Relaxed structures: LuGa3

Films of LuGa3 with (111) faces were cut to different thicknesses. Each has the bulk's composition, and bare surfaces. The in-plane lattice was held at the bulk's, and all atoms relaxed.

The (111) surface of LuGa3 (Pm-3m), 4.8 Å film, relaxed in r2SCAN (VASP):
8
Lattice="5.8984 0 0 -2.9492 5.1082 0 0 0 15.3926" pbc="T T F"
Ga 1.305 0.753 6.415
Ga 4.593 0.753 6.415
Ga 2.949 3.601 6.415
Lu 0 3.405 6.892
Lu 2.949 1.703 8.5
Ga 0 1.507 8.978
Ga -1.644 4.355 8.978
Ga 1.644 4.355 8.978

The (111) surface of LuGa3 (Pm-3m), 4.8 Å film, relaxed in PBEsol (GPAW):
8
Lattice="5.8602 0 0 -2.9301 5.0751 0 0 0 15.3926" pbc="T T F"
Ga 1.321 0.763 6.404
Ga 4.539 0.763 6.404
Ga 2.93 3.549 6.404
Lu 0 3.383 6.888
Lu 2.93 1.692 8.505
Ga 0 1.526 8.989
Ga -1.609 4.312 8.989
Ga 1.609 4.312 8.989

The (111) surface of LuGa3 (Pm-3m), 7.2 Å film, relaxed in r2SCAN (VASP):
12
Lattice="5.8984 0 0 -2.9492 5.1082 0 0 0 17.7853" pbc="T T F"
Ga 1.402 0.81 6.36
Ga 4.496 0.81 6.36
Ga 2.949 3.489 6.36
Lu 0 3.405 6.536
Ga 0 1.703 8.893
Lu 2.949 1.703 8.893
Ga -1.475 4.257 8.893
Ga 1.475 4.257 8.893
Lu 0 0 11.249
Ga -1.402 2.596 11.425
Ga 1.402 2.596 11.425
Ga 0 5.025 11.425

The (111) surface of LuGa3 (Pm-3m), 7.2 Å film, relaxed in PBEsol (GPAW):
12
Lattice="5.8602 0 0 -2.9301 5.0751 0 0 0 17.7853" pbc="T T F"
Ga 1.408 0.813 6.369
Ga 4.452 0.813 6.369
Ga 2.93 3.449 6.369
Lu 0 3.383 6.55
Ga 0 1.692 8.893
Lu 2.93 1.692 8.893
Ga -1.465 4.229 8.893
Ga 1.465 4.229 8.893
Lu 0 0 11.235
Ga -1.408 2.57 11.416
Ga 1.408 2.57 11.416
Ga 0 5.01 11.416

The (111) surface of LuGa3 (Pm-3m), 9.6 Å film, relaxed in PBEsol (GPAW):
16
Lattice="5.8602 0 0 -2.9301 5.0751 0 0 0 20.1779" pbc="T T F"
Ga 1.423 0.822 6.365
Ga 4.437 0.822 6.365
Ga 2.93 3.432 6.365
Lu 0 3.383 6.521
Ga 0 1.67 8.84
Ga -1.484 4.24 8.84
Ga 1.484 4.24 8.84
Lu 2.93 1.692 8.934
Lu 0 0 11.244
Ga 2.93 0.022 11.338
Ga 1.484 2.527 11.338
Ga 4.376 2.527 11.338
Lu 0 3.383 13.657
Ga 1.507 0.87 13.813
Ga 4.353 0.87 13.813
Ga 2.93 3.335 13.813

The (111) surface of LuGa3 (Pm-3m), 12.0 Å film, relaxed in r2SCAN (VASP):
20
Lattice="5.8984 0 0 -2.9492 5.1082 0 0 0 22.5706" pbc="T T F"
Ga 1.396 0.806 6.347
Ga 4.503 0.806 6.347
Ga 2.949 3.496 6.347
Lu 0 3.405 6.563
Ga 0 1.667 8.864
Lu 2.949 1.703 8.879
Ga -1.506 4.275 8.864
Ga 1.506 4.275 8.864
Lu 0 0 11.285
Ga 2.949 0 11.285
Ga -1.475 2.554 11.285
Ga 1.475 2.554 11.285
Ga 1.444 0.833 13.707
Ga 4.455 0.833 13.707
Lu 0 3.405 13.692
Ga 2.949 3.441 13.707
Lu 2.949 1.703 16.007
Ga 0 1.612 16.223
Ga -1.553 4.302 16.223
Ga 1.553 4.302 16.223

The (111) surface of LuGa3 (Pm-3m), 12.0 Å film, relaxed in PBEsol (GPAW):
20
Lattice="5.8602 0 0 -2.9301 5.0751 0 0 0 22.5706" pbc="T T F"
Ga 1.404 0.81 6.374
Ga 4.456 0.81 6.374
Ga 2.93 3.454 6.374
Lu 0 3.383 6.586
Ga 0 1.661 8.875
Lu 2.93 1.692 8.906
Ga -1.492 4.245 8.875
Ga 1.492 4.245 8.875
Lu 0 0 11.285
Ga 2.93 0 11.285
Ga -1.465 2.538 11.285
Ga 1.465 2.538 11.285
Ga 1.438 0.83 13.695
Ga 4.422 0.83 13.695
Lu 0 3.383 13.665
Ga 2.93 3.414 13.695
Lu 2.93 1.692 15.985
Ga 0 1.621 16.197
Ga -1.526 4.265 16.197
Ga 1.526 4.265 16.197
